Relaxed structures: Sc3AlN4

In Sc3AlN4, every Al atom was replaced by B or Ga. Each began in the structure of Sc3AlN4, and the atoms and the lattice relaxed within its symmetry.

Sc3AlN4 (R-3m), relaxed in AM05 (VASP):
{"group": "R-3m", "cell": {"a": 3.099, "c": 30.201}, "sites": [["Al", "3b", 0, 0, 0.5], ["N", "6c", 0, 0, 0.1295], ["N", "6c", 0, 0, 0.3765], ["Sc", "3a", 0, 0, 0], ["Sc", "6c", 0, 0, 0.2469]]}

Sc3AlN4 (R-3m), relaxed in TPSS (VASP):
{"group": "R-3m", "cell": {"a": 3.123, "c": 30.443}, "sites": [["Al", "3b", 0, 0, 0.5], ["N", "6c", 0, 0, 0.1297], ["N", "6c", 0, 0, 0.3765], ["Sc", "3a", 0, 0, 0], ["Sc", "6c", 0, 0, 0.2469]]}

Sc3BN4 (R-3m), unstable to distortion according to a learned potential, relaxed in PBEsol (ABINIT):
{"group": "R-3m", "cell": {"a": 3.04, "c": 29.023}, "sites": [["B", "3b", 0, 0, 0.5], ["N", "6c", 0, 0, 0.1344], ["N", "6c", 0, 0, 0.3785], ["Sc", "3a", 0, 0, 0], ["Sc", "6c", 0, 0, 0.2428]]}

Sc3BN4 (R-3m), unstable to distortion according to a learned potential, relaxed in TPSS (VASP):
{"group": "R-3m", "cell": {"a": 3.072, "c": 29.279}, "sites": [["B", "3b", 0, 0, 0.5], ["N", "6c", 0, 0, 0.1346], ["N", "6c", 0, 0, 0.3786], ["Sc", "3a", 0, 0, 0], ["Sc", "6c", 0, 0, 0.2427]]}

Sc3GaN4 (R-3m), relaxed in AM05 (VASP):
{"group": "R-3m", "cell": {"a": 3.136, "c": 30.246}, "sites": [["Ga", "3b", 0, 0, 0.5], ["N", "6c", 0, 0, 0.1278], ["N", "6c", 0, 0, 0.3762], ["Sc", "3a", 0, 0, 0], ["Sc", "6c", 0, 0, 0.2474]]}

Sc3GaN4 (R-3m), relaxed in TPSS (VASP):
{"group": "R-3m", "cell": {"a": 3.163, "c": 30.514}, "sites": [["Ga", "3b", 0, 0, 0.5], ["N", "6c", 0, 0, 0.1277], ["N", "6c", 0, 0, 0.3762], ["Sc", "3a", 0, 0, 0], ["Sc", "6c", 0, 0, 0.2475]]}
